Relaxed structures: ScFeSi

The outermost plane of Fe on both faces of a (100) film of ScFeSi was replaced by Mn, Co or Ni. The film has 30 atoms in its cell. They relaxed, at the in-plane lattice that an earlier step gave it.

A (100) film of ScFeSi, about 10 Å thick (on the ordered crystal's own axes), spin-polarized, relaxed in PBEsol:
30
Lattice="12.3241 0 0 0 3.8369 0 0 0 20.6772" pbc="T T F"
Si 1.262 1.918 6.494
Sc 4.38 1.918 6.514
Sc 7.944 1.918 6.514
Si 11.062 1.918 6.494
Fe 0 0 6.613
Fe 6.162 0 6.559
Sc 1.932 0 8.416
Si 4.832 0 8.414
Si 7.493 0 8.414
Sc 10.392 0 8.416
Fe 6.162 1.918 8.406
Fe 0 1.918 8.475
Fe 0 0 10.339
Fe 6.162 0 10.339
Si 1.372 1.918 10.339
Sc 4.307 1.918 10.339
Sc 8.017 1.918 10.339
Si 10.953 1.918 10.339
Fe 0 1.918 12.202
Sc 1.932 0 12.261
Si 4.832 0 12.263
Si 7.493 0 12.263
Sc 10.392 0 12.261
Fe 6.162 1.918 12.271
Fe 0 0 14.064
Fe 6.162 0 14.118
Si 1.262 1.918 14.183
Sc 4.38 1.918 14.163
Sc 7.944 1.918 14.163
Si 11.062 1.918 14.183

A (100) film of ScFeSi, about 10 Å thick (on the ordered crystal's own axes), spin-polarized, relaxed in r2SCAN (doubtful):
30
Lattice="12.3241 0 0 0 3.8369 0 0 0 20.6772" pbc="T T F"
Fe 0 0 6.035
Fe 6.162 0 6.399
Si 1.28 1.918 6.399
Si 11.044 1.918 6.399
Sc 4.221 1.918 6.503
Sc 8.103 1.918 6.503
Sc 1.892 0 8.355
Si 4.732 0 8.373
Si 7.592 0 8.373
Sc 10.432 0 8.355
Fe 0 1.918 8.407
Fe 6.162 1.918 8.379
Fe 0 0 10.339
Fe 6.162 0 10.339
Si 1.39 1.918 10.339
Sc 4.193 1.918 10.339
Sc 8.131 1.918 10.339
Si 10.934 1.918 10.339
Sc 1.892 0 12.322
Si 4.732 0 12.304
Si 7.592 0 12.304
Sc 10.432 0 12.322
Fe 0 1.918 12.27
Fe 6.162 1.918 12.298
Sc 4.221 1.918 14.174
Sc 8.103 1.918 14.174
Fe 6.162 0 14.278
Si 1.28 1.918 14.278
Si 11.044 1.918 14.278
Fe 0 0 14.642

A (100) film of ScFeSi, about 10 Å thick (on the ordered crystal's own axes), with Mn for the outermost Fe, spin-polarized, relaxed in PBEsol:
30
Lattice="12.3241 0 0 0 3.8369 0 0 0 20.6851" pbc="T T F"
Mn 0 0 6.432
Mn 6.162 0 6.507
Si 1.378 1.918 6.553
Sc 4.185 1.918 6.585
Sc 8.139 1.918 6.585
Si 10.946 1.918 6.553
Fe 6.162 1.918 8.312
Fe 0 1.918 8.424
Sc 1.912 0 8.463
Si 4.78 0 8.451
Si 7.544 0 8.451
Sc 10.412 0 8.463
Fe 0 0 10.343
Fe 6.162 0 10.343
Si 1.337 1.918 10.343
Sc 4.297 1.918 10.343
Sc 8.027 1.918 10.343
Si 10.987 1.918 10.343
Sc 1.912 0 12.222
Si 4.78 0 12.234
Si 7.544 0 12.234
Sc 10.412 0 12.222
Fe 0 1.918 12.261
Fe 6.162 1.918 12.373
Si 1.378 1.918 14.132
Sc 4.185 1.918 14.101
Sc 8.139 1.918 14.101
Si 10.946 1.918 14.132
Mn 6.162 0 14.178
Mn 0 0 14.253

A (100) film of ScFeSi, about 10 Å thick (on the ordered crystal's own axes), with Co for the outermost Fe, spin-polarized, relaxed in PBEsol:
30
Lattice="12.3241 0 0 0 3.8369 0 0 0 20.6851" pbc="T T F"
Si 1.241 1.918 6.48
Sc 4.355 1.918 6.541
Sc 7.969 1.918 6.541
Si 11.083 1.918 6.48
Co 0 0 6.603
Co 6.162 0 6.594
Sc 1.868 0 8.39
Si 4.819 0 8.43
Si 7.505 0 8.43
Sc 10.456 0 8.39
Fe 6.162 1.918 8.398
Fe 0 1.918 8.48
Fe 0 0 10.343
Fe 6.162 0 10.343
Si 1.366 1.918 10.343
Sc 4.304 1.918 10.343
Sc 8.02 1.918 10.343
Si 10.958 1.918 10.343
Fe 0 1.918 12.205
Sc 1.868 0 12.295
Si 4.819 0 12.255
Si 7.505 0 12.255
Sc 10.456 0 12.295
Fe 6.162 1.918 12.288
Co 0 0 14.082
Co 6.162 0 14.091
Sc 4.355 1.918 14.144
Sc 7.969 1.918 14.144
Si 1.241 1.918 14.205
Si 11.083 1.918 14.205

A (100) film of ScFeSi, about 10 Å thick (on the ordered crystal's own axes), with Ni for the outermost Fe, spin-polarized, relaxed in PBEsol:
30
Lattice="12.3241 0 0 0 3.8369 0 0 0 20.6851" pbc="T T F"
Si 1.266 1.918 6.492
Sc 4.366 1.918 6.518
Sc 7.958 1.918 6.518
Si 11.059 1.918 6.492
Ni 0 0 6.632
Ni 6.162 0 6.619
Sc 1.893 0 8.424
Si 4.801 0 8.439
Si 7.523 0 8.439
Sc 10.431 0 8.424
Fe 6.162 1.918 8.392
Fe 0 1.918 8.476
Fe 0 0 10.343
Fe 6.162 0 10.343
Si 1.368 1.918 10.343
Sc 4.306 1.918 10.343
Sc 8.018 1.918 10.343
Si 10.956 1.918 10.343
Si 4.801 0 12.246
Si 7.523 0 12.246
Fe 0 1.918 12.209
Sc 1.893 0 12.261
Sc 10.431 0 12.261
Fe 6.162 1.918 12.293
Ni 0 0 14.053
Ni 6.162 0 14.066
Si 1.266 1.918 14.193
Sc 4.366 1.918 14.167
Sc 7.958 1.918 14.167
Si 11.059 1.918 14.193

A (100) film of ScFeSi, about 10 Å thick (on the ordered crystal's own axes), with Ni for the outermost Fe, spin-polarized, relaxed in r2SCAN (doubtful):
30
Lattice="12.3241 0 0 0 3.8369 0 0 0 20.6851" pbc="T T F"
Si 1.26 1.918 6.426
Sc 4.376 1.918 6.44
Sc 7.948 1.918 6.44
Si 11.064 1.918 6.426
Ni 0 0 6.567
Ni 6.162 0 6.585
Sc 1.89 0 8.388
Si 4.791 0 8.392
Si 7.533 0 8.392
Sc 10.434 0 8.388
Fe 0 1.918 8.442
Fe 6.162 1.918 8.372
Fe 0 0 10.343
Fe 6.162 0 10.343
Si 1.371 1.918 10.343
Sc 4.308 1.918 10.343
Sc 8.016 1.918 10.343
Si 10.953 1.918 10.343
Fe 0 1.918 12.243
Sc 1.89 0 12.297
Si 4.791 0 12.293
Si 7.533 0 12.293
Sc 10.434 0 12.297
Fe 6.162 1.918 12.313
Ni 0 0 14.119
Ni 6.162 0 14.1
Sc 4.376 1.918 14.246
Sc 7.948 1.918 14.246
Si 1.26 1.918 14.259
Si 11.064 1.918 14.259
